Relaxed structures: HfZrTi2O8

In HfZrTi2O8, every Ti atom was replaced by Si, Ge, Nb or Mo. Each began in the structure of HfZrTi2O8, and the atoms and the lattice relaxed within its symmetry.

HfZrTi2O8 (Pmm2), unstable to distortion according to a learned potential, relaxed in PBEsol (Quantum ESPRESSO):
{"group": "Pmm2", "cell": {"a": 3.475, "b": 6.945, "c": 5.135}, "sites": [["Hf", "1a", 0, 0, 0.9984], ["O", "1c", 0.5, 0, 0.3251], ["O", "1c", 0.5, 0, 0.8045], ["O", "1d", 0.5, 0.5, 0.3276], ["O", "1d", 0.5, 0.5, 0.8037], ["O", "2g", 0, 0.2479, 0.6737], ["O", "2g", 0, 0.2487, 0.196], ["Ti", "2h", 0.5, 0.2491, 0.5], ["Zr", "1b", 0, 0.5, 0.0013]]}

HfZrSi2O8 (Pmm2), unstable to distortion according to a learned potential, relaxed in PBEsol (Quantum ESPRESSO):
{"group": "Pmm2", "cell": {"a": 3.628, "b": 5.968, "c": 6.198}, "sites": [["Hf", "1a", 0, 0, 0.9353], ["O", "1c", 0.5, 0, 0.4203], ["O", "1c", 0.5, 0, 0.8048], ["O", "1d", 0.5, 0.5, 0.4184], ["O", "1d", 0.5, 0.5, 0.8032], ["O", "2g", 0, 0.2465, 0.133], ["O", "2g", 0, 0.249, 0.6476], ["Si", "2h", 0.5, 0.2503, 0.5564], ["Zr", "1b", 0, 0.5, 0.9442]]}

HfZrGe2O8 (Pmm2), unstable to distortion according to a learned potential, relaxed in PBEsol (Quantum ESPRESSO):
{"group": "Pmm2", "cell": {"a": 3.439, "b": 6.827, "c": 5.355}, "sites": [["Ge", "2h", 0.5, 0.2493, 0.5019], ["Hf", "1a", 0, 0, 0.9977], ["O", "1c", 0.5, 0, 0.3391], ["O", "1c", 0.5, 0, 0.8167], ["O", "1d", 0.5, 0.5, 0.3409], ["O", "1d", 0.5, 0.5, 0.8152], ["O", "2g", 0, 0.248, 0.6603], ["O", "2g", 0, 0.2488, 0.183], ["Zr", "1b", 0, 0.5, 0]]}

HfZrNb2O8 (Pmm2), relaxed in PBEsol (Quantum ESPRESSO):
{"group": "Pmm2", "cell": {"a": 3.553, "b": 7.085, "c": 5.063}, "sites": [["Hf", "1a", 0, 0, 0.0025], ["Nb", "2h", 0.5, 0.2538, 0.4993], ["O", "1c", 0.5, 0, 0.3176], ["O", "1c", 0.5, 0, 0.8055], ["O", "1d", 0.5, 0.5, 0.2836], ["O", "1d", 0.5, 0.5, 0.7773], ["O", "2g", 0, 0.2438, 0.6992], ["O", "2g", 0, 0.2501, 0.2101], ["Zr", "1b", 0, 0.5, 0.9964]]}

HfZrSi2O8 (Pmm2), held on the lattice of HfZrTi2O8, relaxed in PBEsol (Quantum ESPRESSO):
{"group": "Pmm2", "cell": {"a": 3.475, "b": 6.945, "c": 5.135}, "sites": [["Hf", "1a", 0, 0, 0.9979], ["O", "1c", 0.5, 0, 0.3486], ["O", "1c", 0.5, 0, 0.8141], ["O", "1d", 0.5, 0.5, 0.3512], ["O", "1d", 0.5, 0.5, 0.815], ["O", "2g", 0, 0.2475, 0.6502], ["O", "2g", 0, 0.2484, 0.1854], ["Si", "2h", 0.5, 0.2483, 0.5001], ["Zr", "1b", 0, 0.5, 0.0018]]}
